Orthorhombic TiNbCSi from first principles

TiNbCSi was built from TiVCSi (Pmm2; itself made from TiSi by substitution) by replacing V by Nb.

Method
The DFT code relaxed the cell in r2SCAN, with the DFT code's soft PAW datasets, plane waves to 500 eV, Gaussian smearing of 0.1 eV. A copy was also relaxed with the hybrid HSE06 and PBEsol.

Computing times, on virtual CPUs of a shared Intel Xeon server
Method | k-points | One run
r2SCAN | 14×7×6 | 2.5 min on 1 CPU
PBEsol | 14×7×6 | 2 min on 1 CPU
r2SCAN+SOC | 14×7×6 | 4.2 min on 2 CPUs
HSE06 | 11×6×5 | 2.2 min on 4 CPUs
One run is the wall time to compute the 8-atom cell from scratch, at fixed geometry with those k-points, plus any analysis of its bands, orbitals and charges, which differs between methods.

The formation energy's elemental references include diamond-cubic C. HSE06 tends to make a metal's bands too wide and its moments too large, so a GGA is often nearer to measurement. The density of states is a broadened average over interpolated bands, and can be 20% or more from the value at the Fermi level itself.

Structure
The crystal is orthorhombic (Pmm2). Its primitive cell in JSON:
{"lattice_angstrom": [[3.0436, 0.0, 0.0], [0.0, 5.7521, 0.0], [0.0, 0.0, 6.3985]], "species": ["C", "C", "Si", "Si", "Ti", "Ti", "Nb", "Nb"], "fractional": [[0.0, 0.7542, 0.6352], [0.0, 0.2458, 0.6352], [0.5, 0.2781, 0.1611], [0.5, 0.7219, 0.1611], [0.0, 0.5, 0.8768], [0.5, 0.5, 0.5262], [0.5, 0.0, 0.5035], [0.0, 0.0, 0.9069]]}

Properties
Property | r2SCAN | HSE06 | PBEsol
Formation energy (eV/atom) | −0.337 | −0.344 | −0.326
Volume per atom (Å³) | 14.00 | 13.81 | 13.68
Bulk modulus (GPa) | n/a | n/a | 175
Density of states at E_F (states/eV per atom) | 0.56 | 0.41 | 0.62
Shear modulus (GPa) | n/a | n/a | 61

It has no band gap in r2SCAN, and the states at the Fermi level are mainly Ti d and Nb d. It has none in HSE06 either.

Stability
At 0 K, PBEsol finds an imaginary vibration in a supercell of 160 atoms, which may only come from too few k-points.